Relaxed structures: PdCu

In PdCu, every Pd atom was replaced by Zn, Y or Zr. Each began in the structure of PdCu, and the atoms and the lattice relaxed within its symmetry.

ZnCu (Pm-3m), relaxed in LAK (VASP):
{"group": "Pm-3m", "cell": {"a": 2.981}, "sites": [["Cu", "1a", 0, 0, 0], ["Zn", "1b", 0.5, 0.5, 0.5]]}

ZrCu (Pm-3m), unstable to distortion according to a learned potential, relaxed in LAK (VASP):
{"group": "Pm-3m", "cell": {"a": 3.314}, "sites": [["Cu", "1a", 0, 0, 0], ["Zr", "1b", 0.5, 0.5, 0.5]]}
